Relaxed structures: TiPt7Si8

In TiPt7Si8, every Ti atom was replaced by Zr, Hf or Ta. Each began in the structure of TiPt7Si8, and the atoms and the lattice relaxed within its symmetry.

ZrPt7Si8 (Pm), relaxed in PBEsol (VASP):
{"group": "Pm", "cell": {"a": 8.259, "b": 3.596, "c": 8.304, "beta": 95.21}, "sites": [["Pt", "1a", 0.1013, 0, 0.9152], ["Pt", "1a", 0.4182, 0, 0.0861], ["Pt", "1a", 0.5997, 0, 0.3974], ["Pt", "1a", 0.893, 0, 0.6073], ["Pt", "1b", 0.4014, 0.5, 0.6034], ["Pt", "1b", 0.601, 0.5, 0.8974], ["Pt", "1b", 0.8979, 0.5, 0.0929], ["Si", "1a", 0.3089, 0, 0.3705], ["Si", "1a", 0.3792, 0, 0.7972], ["Si", "1a", 0.8021, 0, 0.8792], ["Si", "1a", 0.8671, 0, 0.2861], ["Si", "1b", 0.1193, 0.5, 0.72], ["Si", "1b", 0.2127, 0.5, 0.1269], ["Si", "1b", 0.619, 0.5, 0.194], ["Si", "1b", 0.6978, 0.5, 0.6191], ["Zr", "1b", 0.0813, 0.5, 0.4072]]}

HfPt7Si8 (Pm), relaxed in PBEsol (VASP):
{"group": "Pm", "cell": {"a": 8.259, "b": 3.592, "c": 8.278, "beta": 95.15}, "sites": [["Hf", "1b", 0.0829, 0.5, 0.407], ["Pt", "1a", 0.1008, 0, 0.9161], ["Pt", "1a", 0.4182, 0, 0.0856], ["Pt", "1a", 0.5978, 0, 0.398], ["Pt", "1a", 0.8948, 0, 0.6041], ["Pt", "1b", 0.3999, 0.5, 0.6028], ["Pt", "1b", 0.6025, 0.5, 0.8972], ["Pt", "1b", 0.8994, 0.5, 0.0964], ["Si", "1a", 0.3072, 0, 0.369], ["Si", "1a", 0.3791, 0, 0.7967], ["Si", "1a", 0.8028, 0, 0.8783], ["Si", "1a", 0.8664, 0, 0.289], ["Si", "1b", 0.1186, 0.5, 0.7198], ["Si", "1b", 0.2133, 0.5, 0.1276], ["Si", "1b", 0.6188, 0.5, 0.1943], ["Si", "1b", 0.6976, 0.5, 0.618]]}

TaPt7Si8 (Pm), relaxed in PBEsol (VASP):
{"group": "Pm", "cell": {"a": 8.213, "b": 3.562, "c": 8.261, "beta": 95.11}, "sites": [["Pt", "1a", 0.1025, 0, 0.9096], ["Pt", "1a", 0.4134, 0, 0.0902], ["Pt", "1a", 0.5983, 0, 0.3971], ["Pt", "1a", 0.8941, 0, 0.6034], ["Pt", "1b", 0.4032, 0.5, 0.6013], ["Pt", "1b", 0.5981, 0.5, 0.899], ["Pt", "1b", 0.8976, 0.5, 0.0917], ["Si", "1a", 0.3027, 0, 0.374], ["Si", "1a", 0.3793, 0, 0.7984], ["Si", "1a", 0.8029, 0, 0.8791], ["Si", "1a", 0.8781, 0, 0.294], ["Si", "1b", 0.1194, 0.5, 0.7097], ["Si", "1b", 0.2067, 0.5, 0.131], ["Si", "1b", 0.6198, 0.5, 0.1955], ["Si", "1b", 0.699, 0.5, 0.6199], ["Ta", "1b", 0.085, 0.5, 0.4062]]}
